Relaxed structures: Mg5ZnO6

Films of Mg5ZnO6 with (010) faces were cut to different thicknesses. Each has the bulk's composition, and bare surfaces. The in-plane lattice was held at the bulk's, and all atoms relaxed.

The (010) surface of Mg5ZnO6 (Cmmm), 6.3 Å film, relaxed in PBEsol (VASP):
12
Lattice="4.2212 0 0 0 4.2212 0 0 0 17.281" pbc="T T F"
O 2.111 0 6.46
O 0 2.111 6.529
Mg 0 0 6.561
Mg 2.111 2.111 6.561
O 0 0 8.64
Zn 2.111 0 8.64
Mg 0 2.111 8.64
O 2.111 2.111 8.64
Mg 0 0 10.72
Mg 2.111 2.111 10.72
O 2.111 0 10.821
O 0 2.111 10.752

The (010) surface of Mg5ZnO6 (Cmmm), 12.7 Å film, relaxed in PBEsol (VASP):
24
Lattice="4.2214 0 0 0 4.2209 0 0 0 23.6138" pbc="T T F"
O 2.111 0 6.453
O 0 2.11 6.529
Mg 0 0 6.559
Mg 2.111 2.11 6.561
O 0 0 8.643
Zn 2.111 0 8.62
Mg 0 2.11 8.64
O 2.111 2.11 8.645
Mg 0 0 10.74
O 0 2.11 10.742
O 2.111 0 10.776
Mg 2.111 2.11 10.751
O 0 0 12.837
Mg 2.111 0 12.874
Mg 0 2.11 12.863
O 2.111 2.11 12.872
Zn 0 0 14.994
O 2.111 0 14.971
O 0 2.11 14.968
Mg 2.111 2.11 14.973
Mg 2.111 0 17.054
Mg 0 2.11 17.053
O 2.111 2.11 17.085
O 0 0 17.161

The (010) surface of Mg5ZnO6 (Cmmm), 19.0 Å film, relaxed in PBEsol (VASP):
36
Lattice="4.2214 0 0 0 4.2209 0 0 0 29.9466" pbc="T T F"
O 2.111 0 6.452
O 0 2.11 6.527
Mg 0 0 6.557
Mg 2.111 2.11 6.559
O 0 0 8.641
Zn 2.111 0 8.617
Mg 0 2.11 8.638
O 2.111 2.11 8.644
Mg 0 0 10.737
O 0 2.11 10.741
Mg 2.111 2.11 10.749
O 2.111 0 10.775
O 0 0 12.832
Mg 2.111 0 12.872
Mg 0 2.11 12.862
O 2.111 2.11 12.871
Zn 0 0 14.973
O 2.111 0 14.973
O 0 2.11 14.973
Mg 2.111 2.11 14.973
O 0 0 17.115
Mg 2.111 0 17.074
Mg 0 2.11 17.084
O 2.111 2.11 17.076
Mg 0 0 19.21
O 2.111 0 19.171
O 0 2.11 19.206
Mg 2.111 2.11 19.197
O 0 0 21.306
Zn 2.111 0 21.33
Mg 0 2.11 21.308
O 2.111 2.11 21.302
Mg 0 0 23.389
O 0 2.11 23.42
Mg 2.111 2.11 23.388
O 2.111 0 23.495
